Relaxed structures: V2NbFe

In V2NbFe, every Fe atom was replaced by Ni or Mo. Each began in the structure of V2NbFe, and the atoms and the lattice relaxed within its symmetry.

V2NbFe (P4/mmm), spin-polarized, relaxed in r2SCAN (doubtful):
{"group": "P4/mmm", "cell": {"a": 3.053, "c": 6.136}, "sites": [["Fe", "1d", 0.5, 0.5, 0.5], ["Nb", "1c", 0.5, 0.5, 0], ["V", "2g", 0, 0, 0.2664]]}

V2NbFe (P4/mmm), spin-polarized, relaxed in PBEsol:
{"group": "P4/mmm", "cell": {"a": 2.986, "c": 6.01}, "sites": [["Fe", "1d", 0.5, 0.5, 0.5], ["Nb", "1c", 0.5, 0.5, 0], ["V", "2g", 0, 0, 0.2684]]}

V2NbNi (P4/mmm), unstable to distortion according to a learned potential, relaxed in PBEsol:
{"group": "P4/mmm", "cell": {"a": 3.077, "c": 5.733}, "sites": [["Nb", "1c", 0.5, 0.5, 0], ["Ni", "1d", 0.5, 0.5, 0.5], ["V", "2g", 0, 0, 0.2611]]}

V2NbMo (P4/mmm), held on the lattice of V2NbFe, relaxed in r2SCAN:
{"group": "P4/mmm", "cell": {"a": 3.053, "c": 6.136}, "sites": [["Mo", "1d", 0.5, 0.5, 0.5], ["Nb", "1c", 0.5, 0.5, 0], ["V", "2g", 0, 0, 0.2601]]}

V2NbMo (P4/mmm), held on the lattice of V2NbFe, relaxed in PBEsol:
{"group": "P4/mmm", "cell": {"a": 2.986, "c": 6.01}, "sites": [["Mo", "1d", 0.5, 0.5, 0.5], ["Nb", "1c", 0.5, 0.5, 0], ["V", "2g", 0, 0, 0.258]]}
